Relaxed structures: Co3Cu

In Co3Cu, every Co atom was replaced by Fe, Ni or Pt. Each began in the structure of Co3Cu, and the atoms and the lattice relaxed within its symmetry.

Co3Cu (I4/mmm), spin-polarized, relaxed in r2SCAN:
{"group": "I4/mmm", "cell": {"a": 3.535, "c": 7.063}, "sites": [["Co", "2a", 0, 0, 0], ["Co", "4d", 0, 0.5, 0.25], ["Cu", "2b", 0, 0, 0.5]]}

Co3Cu (I4/mmm), spin-polarized, relaxed in r2SCAN+rVV10:
{"group": "I4/mmm", "cell": {"a": 3.521, "c": 7.038}, "sites": [["Co", "2a", 0, 0, 0], ["Co", "4d", 0, 0.5, 0.25], ["Cu", "2b", 0, 0, 0.5]]}

Co3Cu (I4/mmm), spin-polarized, relaxed in HSE03:
{"group": "I4/mmm", "cell": {"a": 3.551, "c": 7.518}, "sites": [["Co", "2a", 0, 0, 0], ["Co", "4d", 0, 0.5, 0.25], ["Cu", "2b", 0, 0, 0.5]]}

Co3Cu (I4/mmm), spin-polarized, relaxed in HSE06:
{"group": "I4/mmm", "cell": {"a": 3.551, "c": 7.549}, "sites": [["Co", "2a", 0, 0, 0], ["Co", "4d", 0, 0.5, 0.25], ["Cu", "2b", 0, 0, 0.5]]}

Fe3Cu (I4/mmm), spin-polarized, relaxed in r2SCAN:
{"group": "I4/mmm", "cell": {"a": 3.574, "c": 7.448}, "sites": [["Cu", "2b", 0, 0, 0.5], ["Fe", "2a", 0, 0, 0], ["Fe", "4d", 0, 0.5, 0.25]]}

Fe3Cu (I4/mmm), spin-polarized, relaxed in PBEsol:
{"group": "I4/mmm", "cell": {"a": 3.551, "c": 7.082}, "sites": [["Cu", "2b", 0, 0, 0.5], ["Fe", "2a", 0, 0, 0], ["Fe", "4d", 0, 0.5, 0.25]]}

Fe3Cu (I4/mmm), spin-polarized, relaxed in r2SCAN+rVV10:
{"group": "I4/mmm", "cell": {"a": 3.561, "c": 7.419}, "sites": [["Cu", "2b", 0, 0, 0.5], ["Fe", "2a", 0, 0, 0], ["Fe", "4d", 0, 0.5, 0.25]]}

Fe3Cu (I4/mmm), spin-polarized, relaxed in HSE06:
{"group": "I4/mmm", "cell": {"a": 3.62, "c": 7.642}, "sites": [["Cu", "2b", 0, 0, 0.5], ["Fe", "2a", 0, 0, 0], ["Fe", "4d", 0, 0.5, 0.25]]}

Ni3Cu (I4/mmm), spin-polarized, relaxed in r2SCAN:
{"group": "I4/mmm", "cell": {"a": 3.506, "c": 6.967}, "sites": [["Cu", "2b", 0, 0, 0.5], ["Ni", "2a", 0, 0, 0], ["Ni", "4d", 0, 0.5, 0.25]]}

Ni3Cu (I4/mmm), spin-polarized, relaxed in r2SCAN+rVV10:
{"group": "I4/mmm", "cell": {"a": 3.494, "c": 6.942}, "sites": [["Cu", "2b", 0, 0, 0.5], ["Ni", "2a", 0, 0, 0], ["Ni", "4d", 0, 0.5, 0.25]]}

Ni3Cu (I4/mmm), spin-polarized, relaxed in HSE06:
{"group": "I4/mmm", "cell": {"a": 3.522, "c": 7.152}, "sites": [["Cu", "2b", 0, 0, 0.5], ["Ni", "2a", 0, 0, 0], ["Ni", "4d", 0, 0.5, 0.25]]}

Pt3Cu (I4/mmm), relaxed in HSE03:
{"group": "I4/mmm", "cell": {"a": 3.865, "c": 7.739}, "sites": [["Cu", "2b", 0, 0, 0.5], ["Pt", "2a", 0, 0, 0], ["Pt", "4d", 0, 0.5, 0.25]]}

Pt3Cu (I4/mmm), relaxed in HSE06:
{"group": "I4/mmm", "cell": {"a": 3.857, "c": 7.754}, "sites": [["Cu", "2b", 0, 0, 0.5], ["Pt", "2a", 0, 0, 0], ["Pt", "4d", 0, 0.5, 0.25]]}

Pt3Cu (I4/mmm), held on the lattice of Co3Cu, relaxed in r2SCAN:
{"group": "I4/mmm", "cell": {"a": 3.534, "c": 7.064}, "sites": [["Cu", "2b", 0, 0, 0.5], ["Pt", "2a", 0, 0, 0], ["Pt", "4d", 0, 0.5, 0.25]]}

Pt3Cu (I4/mmm), held on the lattice of Co3Cu, relaxed in PBEsol:
{"group": "I4/mmm", "cell": {"a": 3.494, "c": 6.976}, "sites": [["Cu", "2b", 0, 0, 0.5], ["Pt", "2a", 0, 0, 0], ["Pt", "4d", 0, 0.5, 0.25]]}

Pt3Cu (I4/mmm), held on the lattice of Co3Cu, relaxed in r2SCAN+rVV10:
{"group": "I4/mmm", "cell": {"a": 3.522, "c": 7.036}, "sites": [["Cu", "2b", 0, 0, 0.5], ["Pt", "2a", 0, 0, 0], ["Pt", "4d", 0, 0.5, 0.25]]}

Pt3Cu (I4/mmm), held on the lattice of Co3Cu, relaxed in HSE06:
{"group": "I4/mmm", "cell": {"a": 3.552, "c": 7.546}, "sites": [["Cu", "2b", 0, 0, 0.5], ["Pt", "2a", 0, 0, 0], ["Pt", "4d", 0, 0.5, 0.25]]}
